Crystal record: RhNi2 (P-3m1)

RhNi2 was built from RhCo2 (P-3m1; itself made from Co by substitution) by replacing Co by Ni.

The geometry is from PBE (Quantum ESPRESSO, 100 Ry cutoff) under symmetry constraints. Single-point runs followed with r2SCAN (VASP) and PBEsol (GPAW). Values from the machine-learned potential MACE-MPA-0 follow a separate relaxation.

Computing times, on virtual CPUs of a shared server
Method | k-points | One run
PBE (Quantum ESPRESSO) | 15×15×6 | 2.6 min on 8 CPUs
PBEsol (GPAW) | 15×15×6 | not given
r2SCAN (VASP) | 15×15×6 | not given
MACE-MPA-0 | n/a | under 1 s on 1 CPU
One run is the wall time to compute the 3-atom cell from scratch, at fixed geometry with those k-points, plus any analysis of its bands, orbitals and charges, which differs between methods.

The density of states is a broadened average over interpolated bands, and can be 20% or more from the value at the Fermi level itself. The Fermi velocity is from interpolated bands, which at times puts it 10 to 20% too low. The spins were started parallel, and another order may lie lower.

Formation energy (eV/atom): PBE gives 0.053, MACE-MPA-0 gives 0.058
Spin moment per atom (μB): PBE gives 0.72, r2SCAN gives 0.78, PBEsol gives 0.62
Volume per atom (Å³): PBE gives 12.27, MACE-MPA-0 gives 12.28
Bulk modulus (GPa): MACE-MPA-0 gives 221
Density of states at E_F (states/eV per atom): PBE gives 1.46, r2SCAN gives 1.05, PBEsol gives 1.66
Highest phonon at Γ (cm⁻¹): MACE-MPA-0 gives 261
Mean Fermi velocity (10⁵ m/s): PBE gives 2.9, r2SCAN gives 3.7, PBEsol gives 2.7

It has no band gap in PBE, and the states at the Fermi level are mainly Ni d and Rh d.

At 0 K, PBE in the program VASP finds no imaginary vibration at the zone centre. In PBE it is unstable against its elements.

The crystal is trigonal (P-3m1). Its primitive cell in POSCAR format:
RhNi2
1.0
2.6108 0 0
-1.3054 2.261 0
0 0 6.2367
Ni Rh
2 1
Direct
0.6667 0.3333 0.6592
0.3333 0.6667 0.3408
0 0 0